Relaxed structures: AgInV2O6

In AgInV2O6, every In atom was replaced by Sc or Ga. Each began in the structure of AgInV2O6, and the atoms and the lattice relaxed within its symmetry.

AgGaV2O6 (P4/mmm), held on the lattice of AgInV2O6, relaxed in PBEsol (VASP):
{"group": "P4/mmm", "cell": {"a": 3.758, "c": 7.554}, "sites": [["Ag", "1a", 0, 0, 0], ["Ga", "1b", 0, 0, 0.5], ["O", "1c", 0.5, 0.5, 0], ["O", "1d", 0.5, 0.5, 0.5], ["O", "4i", 0, 0.5, 0.2535], ["V", "2h", 0.5, 0.5, 0.2473]]}
